Sr4Pt2Au (R-3m)

The starting structure is a calculated one from the Alexandria database (agm006003218).

Method
Structure relaxed by r2SCAN in the program VASP. Relaxed separately: PBEsol (VASP) and the machine-learned potential PET-OMat-S.

Computing times, on virtual CPUs of a shared AMD EPYC server
Method | k-points | One run
r2SCAN (VASP) | 9×9×9 | 3 min on 8 CPUs
PBEsol (VASP) | 9×9×9 | 98 s on 4 CPUs
MN15-L (VASP) | 9×9×9 | 12 min on 16 CPUs
PET-OMat-S | n/a | under 1 s on 1 CPU
One run is the wall time to compute the 7-atom cell from scratch, at fixed geometry with those k-points, plus any analysis of its bands, orbitals and charges, which differs between methods.

The density of states is a broadened average over interpolated bands, and can be 20% or more from the value at the Fermi level itself.

Structure
The crystal is trigonal (R-3m). Its primitive cell in fractional coordinates:
a, b, c = 5.239, 5.239, 9.109 Å; α, β, γ = 106.71°, 90°, 60°
Sr 0.1256 0.7487 0.6231
Sr 0.8744 0.2513 0.3769
Sr 0.376 0.2481 0.8721
Sr 0.624 0.7519 0.1279
Pt 0.2491 0.5019 0.2528
Pt 0.7509 0.4981 0.7472
Au 0 0 0

Properties
Property | Method and value
Formation energy (eV/atom) | r2SCAN gives −0.758, PBEsol gives −0.633, PET-OMat-S gives −0.710
Bulk modulus (GPa) | PET-OMat-S gives 38
Density of states within 0.4 eV of E_F (states/eV per atom) | r2SCAN gives 0.52, PBEsol gives 0.52

Stability
At 0 K, PET-OMat-S finds no imaginary vibration in a supercell of 28 atoms.